Relaxed structures: Cs2RbInI4

In Cs2RbInI4, one I atom in 16 (next to 3 Cs, 1 In and 2 Rb) was replaced by S, Br or Te. All runs used one cell of 32 atoms, in which the atoms and the lattice relaxed.

Cs2RbInI4 (P2/m), relaxed in HSE06:
{"group": "P2/m", "cell": {"a": 9.208, "b": 5.321, "c": 9.231, "beta": 109.4}, "sites": [["Cs", "1a", 0, 0, 0], ["Cs", "1e", 0.5, 0.5, 0], ["I", "2m", 0.2506, 0, 0.7313], ["I", "2n", 0.2634, 0.5, 0.2722], ["In", "1g", 0.5, 0, 0.5], ["Rb", "1f", 0, 0.5, 0.5]]}

S substituting for I (next to 3 Cs, 1 In and 2 Rb) in Cs2RbInI4 (P2/m), 1 in 16, spin-polarized, relaxed in HSE06:
32
Lattice="6.1955 0 8.5672 -9.302 10.6285 -0.007 -9.302 -10.6285 -0.007" pbc="T T T"
Cs -9.239 -5.354 0.131
Cs -13.919 -2.625 0.071
Cs -13.919 2.625 0.071
Cs -9.239 5.354 0.131
I -12.053 0 2.035
I -3.164 -5.201 2.315
I -7.63 -2.528 2.285
I -3.186 0 2.279
I -7.63 2.528 2.285
I -3.164 5.201 2.315
I -7.741 -8.343 2.45
I -7.741 8.343 2.45
Rb -10.835 -2.651 4.218
In -6.301 0 4.19
Rb -10.835 2.651 4.218
In -6.012 -5.217 4.377
Rb -1.556 -2.563 4.399
Rb -1.556 2.563 4.399
In -6.012 5.217 4.377
In 1.947 0 4.479
S 0.129 0 6.062
I -4.666 -7.773 6.215
I -4.666 7.773 6.215
I -9.272 -5.275 6.306
I -4.679 -2.807 6.295
I -9.257 0 6.27
I -4.679 2.807 6.295
I -9.272 5.275 6.306
Cs -12.556 0 8.333
Cs -2.869 0 8.311
Cs 1.516 -2.531 8.384
Cs 1.516 2.531 8.384

S substituting for I (next to 3 Cs, 1 In and 2 Rb) in Cs2RbInI4 (P2/m), 1 in 16, spin-polarized, relaxed in PBEsol:
32
Lattice="5.9287 0 8.437 -8.9457 10.2174 0.0258 -8.9457 -10.2174 0.0258" pbc="T T T"
Cs -8.99 -5.246 0.046
Cs -8.99 5.246 0.046
Cs -13.366 -2.543 0.107
Cs -13.366 2.543 0.107
I -11.533 0 1.992
I -3.086 -4.959 2.323
I -7.387 -2.606 2.316
I -3.101 0 2.316
I -7.387 2.606 2.316
I -3.086 4.959 2.323
I -7.329 -7.865 2.486
I -7.329 7.865 2.486
In -5.964 -5.041 4.239
Rb -10.486 -2.537 4.191
Rb -10.486 2.537 4.191
In -5.964 5.041 4.239
In -6.005 0 4.258
Rb -1.415 -2.412 4.366
Rb -1.415 2.412 4.366
In 2.225 0 4.683
I -4.705 -7.879 5.997
I -4.705 7.879 5.997
S 0.223 0 6.083
I -8.934 -5.05 6.221
I -4.545 -2.592 6.155
I -8.906 0 6.219
I -4.545 2.592 6.155
I -8.934 5.05 6.221
Cs -2.658 0 8.22
Cs 1.376 -2.439 8.335
Cs 1.376 2.439 8.335
Cs 5.904 0 8.43

S substituting for I (next to 3 Cs, 1 In and 2 Rb) in Cs2RbInI4 (P2/m), 1 in 16, spin-polarized, relaxed in r2SCAN:
32
Lattice="6.1225 0 8.4622 -9.2244 10.6199 0.0163 -9.2244 -10.6199 0.0163" pbc="T T T"
Cs -13.811 -2.636 0.109
Cs -13.811 2.636 0.109
Cs -9.118 -5.371 0.196
Cs -9.118 5.371 0.196
I -11.971 0 2.051
I -3.132 -5.177 2.299
I -7.581 -2.458 2.293
I -3.163 0 2.302
I -7.581 2.458 2.293
I -3.132 5.177 2.299
I -7.676 -8.357 2.45
I -7.676 8.357 2.45
Rb -10.757 -2.655 4.191
In -6.269 0 4.196
Rb -10.757 2.655 4.191
In -5.996 -5.224 4.318
In -5.996 5.224 4.318
Rb -1.545 -2.559 4.37
Rb -1.545 2.559 4.37
In 1.969 0 4.465
S 0.114 0 6.014
I -4.66 -7.746 6.122
I -4.66 7.746 6.122
I -9.19 -5.275 6.235
I -4.666 -2.887 6.235
I -9.213 0 6.226
I -4.666 2.887 6.235
I -9.19 5.275 6.235
Cs -2.883 0 8.153
Cs 5.944 0 8.23
Cs 1.481 -2.517 8.303
Cs 1.481 2.517 8.303

Br substituting for I (next to 3 Cs, 1 In and 2 Rb) in Cs2RbInI4 (P2/m), 1 in 16, relaxed in HSE06:
32
Lattice="6.1152 0 8.6745 -9.1957 10.5938 0.0043 -9.1957 -10.5938 0.0043" pbc="T T T"
Cs -9.198 -5.324 0.027
Cs -9.198 5.324 0.027
I -3.143 -5.202 2.333
I -3.116 0 2.316
I -3.143 5.202 2.333
I -7.585 -7.983 2.375
I -7.613 -2.635 2.359
I -12.405 0 2.385
I -7.613 2.635 2.359
I -7.585 7.983 2.375
In -6.088 -5.26 4.326
Rb -10.734 -2.688 4.33
In -15.269 0 4.303
In -6.148 0 4.332
Rb -10.734 2.688 4.33
In -6.088 5.26 4.326
Rb -1.478 -2.527 4.423
Rb -1.478 2.527 4.423
I -4.648 -7.942 6.3
I -4.661 -2.665 6.324
I -9.126 0 6.332
I -4.661 2.665 6.324
I -4.648 7.942 6.3
I -9.157 -5.314 6.353
I -9.157 5.314 6.353
Br -0.159 0 6.488
Cs 1.462 -2.534 8.579
Cs 1.462 2.534 8.579
Cs -7.671 -2.687 8.679
Cs -12.259 0 8.665
Cs -3.069 0 8.652
Cs -7.671 2.687 8.679

Br substituting for I (next to 3 Cs, 1 In and 2 Rb) in Cs2RbInI4 (P2/m), 1 in 16, relaxed in PBEsol:
32
Lattice="5.9652 0 8.4723 -8.9597 10.3226 -0.0031 -8.9597 -10.3226 -0.0031" pbc="T T T"
Cs -8.96 -5.185 0.01
Cs -13.425 -2.613 0.002
Cs -13.425 2.613 0.002
Cs -8.96 5.185 0.01
I -7.374 -7.765 2.338
I -3.074 -5.057 2.285
I -7.394 -2.572 2.316
I -12.126 0 2.349
I -3.057 0 2.275
I -7.394 2.572 2.316
I -3.074 5.057 2.285
I -7.374 7.765 2.338
In -5.948 -5.133 4.22
Rb -10.461 -2.612 4.207
In -5.971 0 4.229
Rb -10.461 2.612 4.207
In -5.948 5.133 4.22
Rb -1.435 -2.468 4.312
In 2.965 0 4.257
Rb -1.435 2.468 4.312
I -4.542 -7.737 6.124
I -4.546 -2.586 6.143
I -4.546 2.586 6.143
I -4.542 7.737 6.124
I -8.886 -5.168 6.169
I -8.866 0 6.16
I -8.886 5.168 6.169
Br -0.086 0 6.288
Cs 1.435 -2.473 8.376
Cs -11.933 0 8.449
Cs -2.976 0 8.447
Cs 1.435 2.473 8.376

Br substituting for I (next to 3 Cs, 1 In and 2 Rb) in Cs2RbInI4 (P2/m), 1 in 16, relaxed in r2SCAN:
32
Lattice="6.0817 0 8.6334 -9.1396 10.5319 0.0003 -9.1396 -10.5319 0.0003" pbc="T T T"
Cs -9.134 -5.294 0.027
Cs -13.698 -2.671 0.002
Cs -13.698 2.671 0.002
Cs -9.134 5.294 0.027
I -3.125 -5.158 2.33
I -3.099 0 2.316
I -3.125 5.158 2.33
I -7.534 -7.943 2.377
I -7.559 -2.613 2.355
I -12.355 0 2.396
I -7.559 2.613 2.355
I -7.534 7.943 2.377
In -6.047 -5.227 4.304
Rb -10.669 -2.671 4.296
In -15.221 0 4.307
In -6.104 0 4.307
Rb -10.669 2.671 4.296
In -6.047 5.227 4.304
Rb -1.465 -2.513 4.399
Rb -1.465 2.513 4.399
I -4.614 -7.883 6.253
I -9.094 -5.278 6.301
I -4.626 -2.655 6.274
I -9.063 0 6.28
I -4.626 2.655 6.274
I -9.094 5.278 6.301
I -4.614 7.883 6.253
Br -0.149 0 6.428
Cs 1.458 -2.513 8.527
Cs 1.458 2.513 8.527
Cs -12.181 0 8.61
Cs -3.058 0 8.611

Te substituting for I (next to 3 Cs, 1 In and 2 Rb) in Cs2RbInI4 (P2/m), 1 in 16, spin-polarized, relaxed in HSE06:
32
Lattice="6.1981 0 8.6669 -9.2897 10.7519 -0.0178 -9.2897 -10.7519 -0.0178" pbc="T T T"
Cs -13.906 -2.633 0.027
Cs -13.906 2.633 0.027
Cs -9.177 -5.355 0.104
Cs -9.177 5.355 0.104
I -12.211 0 2.172
I -7.762 -8.435 2.333
I -3.107 -5.383 2.335
I -7.648 -2.514 2.304
I -3.19 0 2.317
I -7.648 2.514 2.304
I -3.107 5.383 2.335
I -7.762 8.435 2.333
In -6.288 0 4.174
Rb -10.806 -2.66 4.29
In 2.116 0 4.282
Rb -10.806 2.66 4.29
Rb -1.584 -2.714 4.359
Rb -1.584 2.714 4.359
In -6.016 -5.299 4.482
In -6.016 5.299 4.482
Te 0.164 0 6.227
I -4.631 -7.77 6.316
I -9.186 -5.324 6.347
I -4.672 -2.867 6.343
I -9.255 0 6.339
I -4.672 2.867 6.343
I -9.186 5.324 6.347
I -4.631 7.77 6.316
Cs 5.978 0 8.387
Cs -3.051 0 8.504
Cs 1.601 -2.708 8.628
Cs 1.601 2.708 8.628

Te substituting for I (next to 3 Cs, 1 In and 2 Rb) in Cs2RbInI4 (P2/m), 1 in 16, spin-polarized, relaxed in PBEsol:
32
Lattice="5.9604 0 8.4974 -8.9637 10.3145 0.0047 -8.9637 -10.3145 0.0047" pbc="T T T"
Cs -13.409 -2.546 0.038
Cs -13.409 2.546 0.038
I -11.818 0 2.16
I -3.053 -5.15 2.314
I -7.392 -2.623 2.33
I -3.104 0 2.314
I -7.392 2.623 2.33
I -3.053 5.15 2.314
I -7.331 -7.91 2.435
I -7.331 7.91 2.435
Rb -10.468 -2.536 4.224
In -5.98 0 4.244
Rb -10.468 2.536 4.224
In -5.986 -5.127 4.253
Rb -1.481 -2.573 4.272
Rb -1.481 2.573 4.272
In -5.986 5.127 4.253
In 2.468 0 4.577
I -4.664 -7.919 6.03
I -4.664 7.919 6.03
I -8.899 -5.096 6.212
I -4.556 -2.636 6.161
I -8.898 0 6.225
Te 0.18 0 6.158
I -4.556 2.636 6.161
I -8.899 5.096 6.212
Cs -2.876 0 8.413
Cs -3.004 -5.251 8.497
Cs 1.481 -2.599 8.491
Cs 5.93 0 8.491
Cs 1.481 2.599 8.491
Cs -3.004 5.251 8.497

Te substituting for I (next to 3 Cs, 1 In and 2 Rb) in Cs2RbInI4 (P2/m), 1 in 16, spin-polarized, relaxed in r2SCAN:
32
Lattice="6.0994 0 8.5489 -9.1899 10.7602 0.0168 -9.1899 -10.7602 0.0168" pbc="T T T"
Cs -13.755 -2.648 0.073
Cs -13.755 2.648 0.073
Cs -9.024 -5.377 0.18
Cs -9.024 5.377 0.18
I -12.145 0 2.237
I -7.677 -8.465 2.337
I -3.055 -5.389 2.323
I -7.59 -2.438 2.318
I -3.167 0 2.349
I -7.59 2.438 2.318
I -3.055 5.389 2.323
I -7.677 8.465 2.337
In -6.24 0 4.187
Rb -10.709 -2.66 4.286
Rb -1.565 -2.715 4.321
In 2.145 0 4.262
Rb -10.709 2.66 4.286
Rb -1.565 2.715 4.321
In -5.996 -5.329 4.408
In -5.996 5.329 4.408
I -4.633 -7.755 6.226
Te 0.158 0 6.178
I -4.633 7.755 6.226
I -9.088 -5.336 6.28
I -4.649 -2.955 6.271
I -9.2 0 6.313
I -4.649 2.955 6.271
I -9.088 5.336 6.28
Cs 5.833 0 8.251
Cs -3.11 0 8.352
Cs 1.552 -2.714 8.555
Cs 1.552 2.714 8.555
